Relaxed structures: Ir5Rh3

In Ir5Rh3, every Rh atom was replaced by Co, Ru or Pt. Each began in the structure of Ir5Rh3, and the atoms and the lattice relaxed within its symmetry.

Ir5Rh3 (P4/mmm), relaxed in BEEF-vdW (VASP):
{"group": "P4/mmm", "cell": {"a": 2.734, "c": 15.514}, "sites": [["Ir", "1b", 0, 0, 0.5], ["Ir", "2g", 0, 0, 0.249], ["Ir", "2h", 0.5, 0.5, 0.1261], ["Rh", "1a", 0, 0, 0], ["Rh", "2h", 0.5, 0.5, 0.3756]]}

Ir5Rh3 (P4/mmm), relaxed in r2SCAN+rVV10 (our DFT code):
{"group": "P4/mmm", "cell": {"a": 2.696, "c": 15.289}, "sites": [["Ir", "1b", 0, 0, 0.5], ["Ir", "2g", 0, 0, 0.2492], ["Ir", "2h", 0.5, 0.5, 0.1261], ["Rh", "1a", 0, 0, 0], ["Rh", "2h", 0.5, 0.5, 0.3758]]}

Ir5Rh3 (P4/mmm), relaxed in HSE06 (our DFT code):
{"group": "P4/mmm", "cell": {"a": 2.692, "c": 15.224}, "sites": [["Ir", "1b", 0, 0, 0.5], ["Ir", "2g", 0, 0, 0.249], ["Ir", "2h", 0.5, 0.5, 0.1263], ["Rh", "1a", 0, 0, 0], ["Rh", "2h", 0.5, 0.5, 0.3759]]}

Ir5Rh3 (P4/mmm), relaxed in HISS (our DFT code):
{"group": "P4/mmm", "cell": {"a": 2.682, "c": 15.18}, "sites": [["Ir", "1b", 0, 0, 0.5], ["Ir", "2g", 0, 0, 0.2488], ["Ir", "2h", 0.5, 0.5, 0.1264], ["Rh", "1a", 0, 0, 0], ["Rh", "2h", 0.5, 0.5, 0.3759]]}

Ir5Co3 (P4/mmm), spin-polarized, relaxed in PBEsol (our DFT code):
{"group": "P4/mmm", "cell": {"a": 2.653, "c": 14.409}, "sites": [["Co", "1a", 0, 0, 0], ["Co", "2h", 0.5, 0.5, 0.3784], ["Ir", "1b", 0, 0, 0.5], ["Ir", "2g", 0, 0, 0.2563], ["Ir", "2h", 0.5, 0.5, 0.1224]]}

Ir5Co3 (P4/mmm), spin-polarized, relaxed in BEEF-vdW (VASP) (doubtful):
{"group": "P4/mmm", "cell": {"a": 2.696, "c": 14.642}, "sites": [["Co", "1a", 0, 0, 0], ["Co", "2h", 0.5, 0.5, 0.3781], ["Ir", "1b", 0, 0, 0.5], ["Ir", "2g", 0, 0, 0.2561], ["Ir", "2h", 0.5, 0.5, 0.1227]]}

Ir5Co3 (P4/mmm), spin-polarized, relaxed in r2SCAN+rVV10 (our DFT code):
{"group": "P4/mmm", "cell": {"a": 2.673, "c": 14.472}, "sites": [["Co", "1a", 0, 0, 0], ["Co", "2h", 0.5, 0.5, 0.3779], ["Ir", "1b", 0, 0, 0.5], ["Ir", "2g", 0, 0, 0.2555], ["Ir", "2h", 0.5, 0.5, 0.1231]]}

Ir5Co3 (P4/mmm), spin-polarized, relaxed in HSE06 (our DFT code):
{"group": "P4/mmm", "cell": {"a": 2.702, "c": 14.892}, "sites": [["Co", "1a", 0, 0, 0], ["Co", "2h", 0.5, 0.5, 0.3777], ["Ir", "1b", 0, 0, 0.5], ["Ir", "2g", 0, 0, 0.2503], ["Ir", "2h", 0.5, 0.5, 0.128]]}

Ir5Ru3 (P4/mmm), relaxed in PBEsol (our DFT code):
{"group": "P4/mmm", "cell": {"a": 2.688, "c": 15.242}, "sites": [["Ir", "1b", 0, 0, 0.5], ["Ir", "2g", 0, 0, 0.2523], ["Ir", "2h", 0.5, 0.5, 0.1233], ["Ru", "1a", 0, 0, 0], ["Ru", "2h", 0.5, 0.5, 0.3748]]}

Ir5Ru3 (P4/mmm), relaxed in BEEF-vdW (VASP):
{"group": "P4/mmm", "cell": {"a": 2.726, "c": 15.455}, "sites": [["Ir", "1b", 0, 0, 0.5], ["Ir", "2g", 0, 0, 0.2524], ["Ir", "2h", 0.5, 0.5, 0.1232], ["Ru", "1a", 0, 0, 0], ["Ru", "2h", 0.5, 0.5, 0.3748]]}

Ir5Ru3 (P4/mmm), relaxed in r2SCAN+rVV10 (our DFT code):
{"group": "P4/mmm", "cell": {"a": 2.691, "c": 15.264}, "sites": [["Ir", "1b", 0, 0, 0.5], ["Ir", "2g", 0, 0, 0.2523], ["Ir", "2h", 0.5, 0.5, 0.1233], ["Ru", "1a", 0, 0, 0], ["Ru", "2h", 0.5, 0.5, 0.3748]]}

Ir5Ru3 (P4/mmm), relaxed in HSE06 (our DFT code):
{"group": "P4/mmm", "cell": {"a": 2.682, "c": 15.227}, "sites": [["Ir", "1b", 0, 0, 0.5], ["Ir", "2g", 0, 0, 0.2527], ["Ir", "2h", 0.5, 0.5, 0.1231], ["Ru", "1a", 0, 0, 0], ["Ru", "2h", 0.5, 0.5, 0.3745]]}

Ir5Ru3 (P4/mmm), relaxed in HISS (our DFT code):
{"group": "P4/mmm", "cell": {"a": 2.671, "c": 15.188}, "sites": [["Ir", "1b", 0, 0, 0.5], ["Ir", "2g", 0, 0, 0.2525], ["Ir", "2h", 0.5, 0.5, 0.1233], ["Ru", "1a", 0, 0, 0], ["Ru", "2h", 0.5, 0.5, 0.3745]]}

Ir5Pt3 (P4/mmm), relaxed in PBEsol (our DFT code):
{"group": "P4/mmm", "cell": {"a": 2.729, "c": 15.506}, "sites": [["Ir", "1b", 0, 0, 0.5], ["Ir", "2g", 0, 0, 0.2464], ["Ir", "2h", 0.5, 0.5, 0.129], ["Pt", "1a", 0, 0, 0], ["Pt", "2h", 0.5, 0.5, 0.3742]]}

Ir5Pt3 (P4/mmm), relaxed in BEEF-vdW (VASP):
{"group": "P4/mmm", "cell": {"a": 2.772, "c": 15.749}, "sites": [["Ir", "1b", 0, 0, 0.5], ["Ir", "2g", 0, 0, 0.2462], ["Ir", "2h", 0.5, 0.5, 0.1292], ["Pt", "1a", 0, 0, 0], ["Pt", "2h", 0.5, 0.5, 0.374]]}

Ir5Pt3 (P4/mmm), relaxed in r2SCAN+rVV10 (our DFT code):
{"group": "P4/mmm", "cell": {"a": 2.732, "c": 15.518}, "sites": [["Ir", "1b", 0, 0, 0.5], ["Ir", "2g", 0, 0, 0.2464], ["Ir", "2h", 0.5, 0.5, 0.1291], ["Pt", "1a", 0, 0, 0], ["Pt", "2h", 0.5, 0.5, 0.3742]]}

Ir5Pt3 (P4/mmm), relaxed in HSE06 (our DFT code):
{"group": "P4/mmm", "cell": {"a": 2.732, "c": 15.463}, "sites": [["Ir", "1b", 0, 0, 0.5], ["Ir", "2g", 0, 0, 0.2465], ["Ir", "2h", 0.5, 0.5, 0.1302], ["Pt", "1a", 0, 0, 0], ["Pt", "2h", 0.5, 0.5, 0.3748]]}

Ir5Pt3 (P4/mmm), relaxed in HISS (our DFT code):
{"group": "P4/mmm", "cell": {"a": 2.722, "c": 15.415}, "sites": [["Ir", "1b", 0, 0, 0.5], ["Ir", "2g", 0, 0, 0.2462], ["Ir", "2h", 0.5, 0.5, 0.1301], ["Pt", "1a", 0, 0, 0], ["Pt", "2h", 0.5, 0.5, 0.3749]]}

Ir5Pt3 (P4/mmm), held on the lattice of Ir5Rh3, relaxed in r2SCAN (our DFT code):
{"group": "P4/mmm", "cell": {"a": 2.704, "c": 15.337}, "sites": [["Ir", "1b", 0, 0, 0.5], ["Ir", "2g", 0, 0, 0.2467], ["Ir", "2h", 0.5, 0.5, 0.1288], ["Pt", "1a", 0, 0, 0], ["Pt", "2h", 0.5, 0.5, 0.3742]]}

Ir5Pt3 (P4/mmm), held on the lattice of Ir5Rh3, relaxed in PBEsol (our DFT code):
{"group": "P4/mmm", "cell": {"a": 2.694, "c": 15.262}, "sites": [["Ir", "1b", 0, 0, 0.5], ["Ir", "2g", 0, 0, 0.2469], ["Ir", "2h", 0.5, 0.5, 0.1285], ["Pt", "1a", 0, 0, 0], ["Pt", "2h", 0.5, 0.5, 0.3742]]}

Ir5Pt3 (P4/mmm), held on the lattice of Ir5Rh3, relaxed in BEEF-vdW (VASP):
{"group": "P4/mmm", "cell": {"a": 2.734, "c": 15.514}, "sites": [["Ir", "1b", 0, 0, 0.5], ["Ir", "2g", 0, 0, 0.2467], ["Ir", "2h", 0.5, 0.5, 0.1287], ["Pt", "1a", 0, 0, 0], ["Pt", "2h", 0.5, 0.5, 0.3741]]}

Ir5Pt3 (P4/mmm), held on the lattice of Ir5Rh3, relaxed in r2SCAN+rVV10 (our DFT code):
{"group": "P4/mmm", "cell": {"a": 2.696, "c": 15.289}, "sites": [["Ir", "1b", 0, 0, 0.5], ["Ir", "2g", 0, 0, 0.2468], ["Ir", "2h", 0.5, 0.5, 0.1286], ["Pt", "1a", 0, 0, 0], ["Pt", "2h", 0.5, 0.5, 0.3742]]}

Ir5Pt3 (P4/mmm), held on the lattice of Ir5Rh3, relaxed in HSE06 (our DFT code):
{"group": "P4/mmm", "cell": {"a": 2.692, "c": 15.225}, "sites": [["Ir", "1b", 0, 0, 0.5], ["Ir", "2g", 0, 0, 0.247], ["Ir", "2h", 0.5, 0.5, 0.1295], ["Pt", "1a", 0, 0, 0], ["Pt", "2h", 0.5, 0.5, 0.3747]]}

Ir5Pt3 (P4/mmm), held on the lattice of Ir5Rh3, relaxed in HISS (our DFT code):
{"group": "P4/mmm", "cell": {"a": 2.682, "c": 15.182}, "sites": [["Ir", "1b", 0, 0, 0.5], ["Ir", "2g", 0, 0, 0.2468], ["Ir", "2h", 0.5, 0.5, 0.1295], ["Pt", "1a", 0, 0, 0], ["Pt", "2h", 0.5, 0.5, 0.3748]]}
